Hexagonal CaPtP from first principles

CaPtP was derived from CaNiP (P63/mmc) by replacing Ni by Pt.

Method
r2SCAN: meta-GGA DFT (our DFT code), gave the structure
HSE06: hybrid DFT (our DFT code), relaxed for itself

Computing times, on virtual CPUs of a shared Intel Xeon server
Method | k-points | One run
r2SCAN (our DFT code) | 11×11×4 | 45 s on 1 CPU
r2SCAN+SOC (our DFT code) | 11×11×4 | 94 s on 1 CPU
MS-B86bl (VASP) | 11×11×4 | not given
HSE06 (our DFT code) | 9×9×3 | 55 s on 4 CPUs
One run is the wall time to compute the 6-atom cell from scratch, at fixed geometry with those k-points, plus any analysis of its bands, orbitals and charges, which differs between methods.

The formation energy's elemental references include orthorhombic P. The plasma energy is the unscreened one, from the bands' slopes on the Fermi surface, which was sampled on a fine grid of its own, and not on the k-mesh. It is not the plasmon's energy, which is shifted by transitions between bands. Among metals that have been measured, Drude fits to optical data mostly come within 10% of such values for simple and noble metals. They are up to about 40% lower for transition metals and their compounds, and lower still for strongly correlated ones. The mean over directions is a root mean square, and can be far from the value in any one direction: here the values in the basal plane and along c differ by a factor of up to 3.7. Spin-orbit coupling can matter with Pt: in tests on metals with 5d elements, it lowered the plasma energy by 5% typically and 17% at most. The resistivity is only the part that phonons cause in a perfect, ordered crystal, by the Boltzmann equation with harmonic phonons and no thermal expansion. In tests, half of 74 compounds measured 1.1 to 2 times r2SCAN's value, or 1.2 to 2.1 times PBEsol's, in part from their defects. A quarter measured more, carbides often several times as much, and a few about a third less than was computed. Spin-orbit coupling is left out, and can matter with Pt: in tests with Ta, W, Re, Ir and Pt, leaving it out put the resistivity 4 to 36% low. The mean over directions is the inverse of the mean conductivity, and is near a polycrystal's value. HSE06 tends to make a metal's bands too wide and its moments too large, so a GGA is often nearer to measurement.

Structure
The crystal is hexagonal (P63/mmc). Its primitive cell in extended XYZ format, in Å:
6
Lattice="4.0277 0 0 -2.0138 3.4881 0 0 0 8.5273" pbc="T T T"
P 0 2.325 6.395
P 2.014 1.163 2.132
Ca 0 0 0
Ca 0 0 4.264
Pt 0 2.325 2.132
Pt 2.014 1.163 6.395

Properties
Property | r2SCAN | HSE06
Formation energy (eV/atom) | −1.265 | −1.213
Volume per atom (Å³) | 19.97 | 19.96
Resistivity from phonons at 300 K (mean over directions), in μΩ cm | 27.3 | n/a
Drude plasma energy (mean over directions), in eV | 5.48 | n/a

It has no band gap in r2SCAN, and the states at the Fermi level are mainly P p and Pt d. It has none in HSE06 either.

Stability
At 0 K, r2SCAN finds no imaginary vibration in a supercell of 192 atoms.